Relaxed structures: NaS

Films of NaS with (11-20) faces were cut to different thicknesses. Each has the bulk's composition, and bare surfaces. The in-plane lattice was held at the bulk's, and all atoms relaxed.

The (11-20) surface of NaS (P63/mmc), 4.5 Å film, relaxed in PBEsol (GPAW):
16
Lattice="10.0488 0 0 0 7.7186 0 0 0 15.2282" pbc="T T F"
Na 7.537 0.859 6.389
Na 2.512 6.86 6.389
S 1.436 1.595 6.74
S 3.589 1.595 6.74
Na 0 3.859 6.74
Na 5.024 3.859 6.74
S 6.46 6.124 6.74
S 8.613 6.124 6.74
Na 0 0 8.488
Na 5.024 0 8.488
S 6.46 2.265 8.488
S 8.613 2.265 8.488
S 1.436 5.454 8.488
S 3.589 5.454 8.488
Na 2.512 3.001 8.839
Na 7.537 4.718 8.839

The (11-20) surface of NaS (P63/mmc), 6.7 Å film, relaxed in PBEsol (GPAW):
24
Lattice="10.0488 0 0 0 7.7186 0 0 0 17.4563" pbc="T T F"
S 1.432 1.529 6.503
S 3.592 1.529 6.503
S 6.457 6.19 6.503
S 8.617 6.19 6.503
Na 7.537 0.921 6.553
Na 2.512 6.798 6.553
Na 0 3.859 6.743
Na 5.024 3.859 6.743
Na 0 0 8.728
Na 5.024 0 8.728
S 6.455 2.396 8.728
S 8.618 2.396 8.728
Na 2.512 2.658 8.728
Na 7.537 5.061 8.728
S 1.431 5.322 8.728
S 3.594 5.322 8.728
Na 0 3.859 10.714
Na 5.024 3.859 10.714
Na 7.537 0.921 10.903
Na 2.512 6.798 10.903
S 1.432 1.529 10.953
S 3.592 1.529 10.953
S 6.457 6.19 10.953
S 8.617 6.19 10.953

The (11-20) surface of NaS (P63/mmc), 8.9 Å film, relaxed in PBEsol (GPAW):
32
Lattice="10.0488 0 0 0 7.7186 0 0 0 19.6845" pbc="T T F"
Na 7.537 0.921 6.483
Na 2.512 6.797 6.483
S 1.433 1.526 6.626
S 3.592 1.526 6.626
S 6.457 6.192 6.626
S 8.616 6.192 6.626
Na 0 3.859 6.685
Na 5.024 3.859 6.685
S 6.454 2.42 8.582
S 8.619 2.42 8.582
S 1.43 5.299 8.582
S 3.595 5.299 8.582
Na 0 0 8.697
Na 5.024 0 8.697
Na 2.512 2.7 8.848
Na 7.537 5.019 8.848
Na 7.537 1.159 10.836
Na 2.512 6.559 10.836
Na 0 3.859 10.987
Na 5.024 3.859 10.987
S 1.43 1.44 11.102
S 3.595 1.44 11.102
S 6.454 6.279 11.102
S 8.619 6.279 11.102
Na 0 0 13
Na 5.024 0 13
S 6.457 2.333 13.058
S 8.616 2.333 13.058
S 1.433 5.386 13.058
S 3.592 5.386 13.058
Na 2.512 2.938 13.202
Na 7.537 4.781 13.202

The (11-20) surface of NaS (P63/mmc), 11.1 Å film, relaxed in PBEsol (GPAW):
40
Lattice="10.0488 0 0 0 7.7186 0 0 0 21.9126" pbc="T T F"
Na 7.537 0.944 6.544
S 1.433 1.511 6.542
S 3.592 1.511 6.542
S 6.457 6.208 6.542
S 8.616 6.208 6.542
Na 2.512 6.774 6.544
Na 0 3.859 6.708
Na 5.024 3.859 6.708
Na 0 0 8.681
Na 5.024 0 8.681
S 6.455 2.455 8.672
S 8.619 2.455 8.672
S 1.43 5.264 8.672
S 3.594 5.264 8.672
Na 2.512 2.65 8.77
Na 7.537 5.069 8.77
Na 7.537 1.218 10.956
S 1.428 1.34 10.956
S 3.596 1.34 10.956
Na 0 3.859 10.956
Na 5.024 3.859 10.956
S 6.452 6.379 10.956
S 8.621 6.379 10.956
Na 2.512 6.501 10.956
Na 2.512 2.65 13.142
Na 7.537 5.069 13.142
Na 0 0 13.232
Na 5.024 0 13.232
S 6.455 2.455 13.241
S 8.619 2.455 13.241
S 1.43 5.264 13.241
S 3.594 5.264 13.241
Na 0 3.859 15.205
Na 5.024 3.859 15.205
Na 7.537 0.944 15.369
S 1.433 1.511 15.37
S 3.592 1.511 15.37
S 6.457 6.208 15.37
S 8.616 6.208 15.37
Na 2.512 6.774 15.369
